Relaxed structures: Ga2PAs

In Ga2PAs, every Ga atom was replaced by Al or In. Each began in the structure of Ga2PAs, and the atoms and the lattice relaxed within its symmetry.

Al2PAs (P-4m2), held on the lattice of Ga2PAs, relaxed in PBE (VASP):
{"group": "P-4m2", "cell": {"a": 3.977, "c": 5.624}, "sites": [["Al", "2g", 0, 0.5, 0.2409], ["As", "1c", 0.5, 0.5, 0.5], ["P", "1a", 0, 0, 0]]}
